Relaxed structures: ZrTaSn2S8

One point defect at a time was put into ZrTaSn2S8: S vacancy (site 1 of 4); Zr-on-Sn antisite (site 1 of 2); Sn interstitial. The perfect cell has 24 atoms. Its lattice was held, and the atoms relaxed.

A neutral S vacancy (site 1 of 4) in ZrTaSn2S8 (P2/m), 24-atom cell, relaxed in r2SCAN+D3(BJ):
23
Lattice="0 7.1577 0 -6.2196 3.5788 -0.0048 0.0095 -3.5788 11.78" pbc="T T T"
Sn -3.071 8.869 0.064
Sn -5.942 6.661 0.974
S -2.016 7.049 1.436
S -2.243 3.683 1.498
S -5.203 9.142 1.489
S -1.011 1.866 4.388
S -4.279 3.662 4.371
S -1.016 5.443 4.399
S -4.276 7.234 4.357
Ta -0.043 0.065 5.848
Zr -3.154 1.871 5.823
Ta -0.051 3.664 5.849
Zr -3.155 5.442 5.832
S -2.042 0.074 7.294
S -5.283 1.863 7.286
S -2.042 3.656 7.305
S -5.288 5.443 7.274
S -0.946 1.641 10.022
S -4.076 -0.108 10.225
S -0.883 -1.719 10.529
S -4.269 3.482 10.525
Sn -2.858 1.708 11.465
Sn -0.045 3.329 11.463

A neutral S vacancy (site 1 of 4) in ZrTaSn2S8 (P2/m), 24-atom cell, relaxed in rVV10:
23
Lattice="0 7.2781 0 -6.3173 3.6391 -0.0044 0.0091 -3.6391 11.7092" pbc="T T T"
Sn -3.114 9.008 0.063
Sn -6.048 6.793 1.083
S -2.314 3.762 1.529
S -2.046 7.165 1.459
S -5.283 9.332 1.518
S -1.024 1.897 4.34
S -4.341 3.724 4.332
S -4.337 7.353 4.313
S -1.032 5.534 4.354
Ta -0.04 0.057 5.818
Zr -3.201 1.904 5.784
Ta -0.054 3.73 5.817
Zr -3.205 5.53 5.801
S -5.37 5.534 7.25
S -2.078 0.074 7.265
S -5.361 1.892 7.268
S -2.078 3.715 7.281
S -0.949 1.645 9.909
S -4.131 -0.128 10.091
S -0.878 -1.733 10.449
S -4.362 3.531 10.446
Sn -2.908 1.729 11.359
Sn -0.038 3.382 11.354

A neutral Zr-on-Sn antisite (site 1 of 2) in ZrTaSn2S8 (P2/m), 24-atom cell, relaxed in r2SCAN+D3(BJ):
{"group": "C2/m", "cell": {"a": 12.439, "b": 7.158, "c": 13.312, "beta": 117.76}, "sites": [["S", "4i", 0.1033, 0, 0.8724], ["S", "4i", 0.104, 0.5, 0.8742], ["S", "4i", 0.1517, 0, 0.6236], ["S", "4i", 0.1519, 0.5, 0.6246], ["S", "8j", 0.1107, 0.2505, 0.3775], ["S", "8j", 0.1471, 0.2505, 0.1274], ["Sn", "2b", 0, 0.5, 0], ["Sn", "4e", 0.25, 0.25, 0], ["Ta", "4i", 0.2493, 0, 0.4992], ["Zr", "2a", 0, 0, 0], ["Zr", "4h", 0, 0.2499, 0.5]]}

A neutral Zr-on-Sn antisite (site 1 of 2) in ZrTaSn2S8 (P2/m), 24-atom cell, relaxed in rVV10:
{"group": "C2/m", "cell": {"a": 12.635, "b": 7.278, "c": 13.296, "beta": 118.28}, "sites": [["S", "4i", 0.1001, 0, 0.8693], ["S", "4i", 0.102, 0.5, 0.8702], ["S", "4i", 0.1522, 0, 0.625], ["S", "4i", 0.1522, 0.5, 0.626], ["S", "8j", 0.1098, 0.2506, 0.3757], ["S", "8j", 0.1479, 0.2482, 0.1305], ["Sn", "2b", 0, 0.5, 0], ["Sn", "4e", 0.25, 0.25, 0], ["Ta", "4i", 0.249, 0, 0.499], ["Zr", "2a", 0, 0, 0], ["Zr", "4h", 0, 0.2499, 0.5]]}

A neutral Sn interstitial in ZrTaSn2S8 (P2/m), 24-atom cell, relaxed in r2SCAN+D3(BJ):
25
Lattice="0 7.1577 0 -6.2196 3.5788 -0.0048 0.0095 -3.5788 11.78" pbc="T T T"
Sn -0.039 0.044 0.347
Sn -0.039 3.634 0.347
Sn -3.133 1.839 0.425
Sn -3.104 5.418 0.407
S -2.078 3.612 1.843
S -5.212 5.418 1.819
S -2.078 7.223 1.843
S -5.219 8.997 1.804
S -4.171 3.561 4.35
S -0.974 5.418 4.267
S -4.171 7.275 4.35
S -0.831 1.839 4.572
Zr -3.073 5.418 5.647
Zr -2.994 1.839 5.804
Ta -6.126 3.336 5.852
Ta -6.126 7.499 5.852
S -5.254 5.418 7.135
S -1.93 0.013 7.276
S -1.93 3.665 7.276
S -5.033 1.839 7.432
Sn -3.272 5.418 8.819
S -1.038 -1.74 10.605
S -4.174 0.1 10.63
S -1.061 1.839 10.615
S -4.174 3.578 10.63

A neutral Sn interstitial in ZrTaSn2S8 (P2/m), 24-atom cell, relaxed in rVV10:
25
Lattice="0 7.2781 0 -6.3173 3.6391 -0.0044 0.0091 -3.6391 11.7092" pbc="T T T"
Sn -0.04 0.042 0.313
Sn -0.04 3.698 0.313
Sn -3.137 5.509 0.403
Sn -3.179 1.87 0.475
S -5.293 5.509 1.822
S -5.326 9.148 1.827
S -2.09 3.685 1.877
S -2.09 7.333 1.877
S -1.002 5.509 4.249
S -4.237 3.636 4.324
S -4.237 7.382 4.324
S -0.851 1.87 4.513
Zr -3.122 5.509 5.656
Zr -3.032 1.87 5.763
Ta -6.229 3.406 5.826
Ta -6.229 7.612 5.826
S -5.368 5.509 7.107
S -1.943 0.044 7.255
S -1.943 3.696 7.255
S -5.113 1.87 7.402
Sn -3.339 5.509 8.832
S -1.036 -1.769 10.464
S -4.25 0.137 10.495
S -1.078 1.87 10.475
S -4.25 3.603 10.495
